Relaxed structures: TaPtCu4

In TaPtCu4, every Pt atom was replaced by Al, Ni or Ag. Each began in the structure of TaPtCu4, and the atoms and the lattice relaxed within its symmetry.

TaPtCu4 (F-43m), relaxed in MS1 (VASP):
{"group": "F-43m", "cell": {"a": 6.695}, "sites": [["Cu", "16e", 0.1249, 0.1249, 0.6249], ["Pt", "4c", 0.25, 0.25, 0.25], ["Ta", "4a", 0, 0, 0]]}

TaAlCu4 (F-43m), relaxed in r2SCAN+rVV10 (our DFT code):
{"group": "F-43m", "cell": {"a": 6.774}, "sites": [["Al", "4c", 0.25, 0.25, 0.25], ["Cu", "16e", 0.1252, 0.1252, 0.6252], ["Ta", "4a", 0, 0, 0]]}

TaAlCu4 (F-43m), relaxed in MS1 (VASP):
{"group": "F-43m", "cell": {"a": 6.762}, "sites": [["Al", "4c", 0.25, 0.25, 0.25], ["Cu", "16e", 0.1252, 0.1252, 0.6252], ["Ta", "4a", 0, 0, 0]]}

TaAlCu4 (F-43m), relaxed in HISS (our DFT code):
{"group": "F-43m", "cell": {"a": 6.83}, "sites": [["Al", "4c", 0.25, 0.25, 0.25], ["Cu", "16e", 0.1253, 0.1253, 0.6253], ["Ta", "4a", 0, 0, 0]]}

TaNiCu4 (F-43m), relaxed in PBEsol (our DFT code):
{"group": "F-43m", "cell": {"a": 6.632}, "sites": [["Cu", "16e", 0.1246, 0.1246, 0.6246], ["Ni", "4c", 0.25, 0.25, 0.25], ["Ta", "4a", 0, 0, 0]]}

TaNiCu4 (F-43m), relaxed in r2SCAN+rVV10 (our DFT code):
{"group": "F-43m", "cell": {"a": 6.631}, "sites": [["Cu", "16e", 0.1245, 0.1245, 0.6245], ["Ni", "4c", 0.25, 0.25, 0.25], ["Ta", "4a", 0, 0, 0]]}

TaNiCu4 (F-43m), relaxed in MS1 (VASP):
{"group": "F-43m", "cell": {"a": 6.62}, "sites": [["Cu", "16e", 0.1246, 0.1246, 0.6246], ["Ni", "4c", 0.25, 0.25, 0.25], ["Ta", "4a", 0, 0, 0]]}

TaNiCu4 (F-43m), relaxed in HSE06 (our DFT code):
{"group": "F-43m", "cell": {"a": 6.693}, "sites": [["Cu", "16e", 0.1245, 0.1245, 0.6245], ["Ni", "4c", 0.25, 0.25, 0.25], ["Ta", "4a", 0, 0, 0]]}

TaNiCu4 (F-43m), relaxed in HISS (our DFT code):
{"group": "F-43m", "cell": {"a": 6.67}, "sites": [["Cu", "16e", 0.1245, 0.1245, 0.6245], ["Ni", "4c", 0.25, 0.25, 0.25], ["Ta", "4a", 0, 0, 0]]}

TaAgCu4 (F-43m), relaxed in r2SCAN+rVV10 (our DFT code):
{"group": "F-43m", "cell": {"a": 6.785}, "sites": [["Ag", "4c", 0.25, 0.25, 0.25], ["Cu", "16e", 0.125, 0.125, 0.625], ["Ta", "4a", 0, 0, 0]]}

TaAgCu4 (F-43m), relaxed in MS1 (VASP):
{"group": "F-43m", "cell": {"a": 6.771}, "sites": [["Ag", "4c", 0.25, 0.25, 0.25], ["Cu", "16e", 0.125, 0.125, 0.625], ["Ta", "4a", 0, 0, 0]]}

TaAgCu4 (F-43m), relaxed in HISS (our DFT code):
{"group": "F-43m", "cell": {"a": 6.841}, "sites": [["Ag", "4c", 0.25, 0.25, 0.25], ["Cu", "16e", 0.1251, 0.1251, 0.6251], ["Ta", "4a", 0, 0, 0]]}

TaNiCu4 (F-43m), held on the lattice of TaPtCu4, relaxed in r2SCAN (our DFT code):
{"group": "F-43m", "cell": {"a": 6.74}, "sites": [["Cu", "16e", 0.1246, 0.1246, 0.6246], ["Ni", "4c", 0.25, 0.25, 0.25], ["Ta", "4a", 0, 0, 0]]}

TaNiCu4 (F-43m), held on the lattice of TaPtCu4, relaxed in PBEsol (our DFT code):
{"group": "F-43m", "cell": {"a": 6.714}, "sites": [["Cu", "16e", 0.1246, 0.1246, 0.6246], ["Ni", "4c", 0.25, 0.25, 0.25], ["Ta", "4a", 0, 0, 0]]}

TaNiCu4 (F-43m), held on the lattice of TaPtCu4, relaxed in r2SCAN+rVV10 (our DFT code):
{"group": "F-43m", "cell": {"a": 6.716}, "sites": [["Cu", "16e", 0.1246, 0.1246, 0.6246], ["Ni", "4c", 0.25, 0.25, 0.25], ["Ta", "4a", 0, 0, 0]]}

TaNiCu4 (F-43m), held on the lattice of TaPtCu4, relaxed in MS1 (VASP):
{"group": "F-43m", "cell": {"a": 6.694}, "sites": [["Cu", "16e", 0.1246, 0.1246, 0.6246], ["Ni", "4c", 0.25, 0.25, 0.25], ["Ta", "4a", 0, 0, 0]]}

TaNiCu4 (F-43m), held on the lattice of TaPtCu4, relaxed in HSE06 (our DFT code):
{"group": "F-43m", "cell": {"a": 6.767}, "sites": [["Cu", "16e", 0.1246, 0.1246, 0.6246], ["Ni", "4c", 0.25, 0.25, 0.25], ["Ta", "4a", 0, 0, 0]]}

TaNiCu4 (F-43m), held on the lattice of TaPtCu4, relaxed in HISS (our DFT code):
{"group": "F-43m", "cell": {"a": 6.746}, "sites": [["Cu", "16e", 0.1245, 0.1245, 0.6245], ["Ni", "4c", 0.25, 0.25, 0.25], ["Ta", "4a", 0, 0, 0]]}
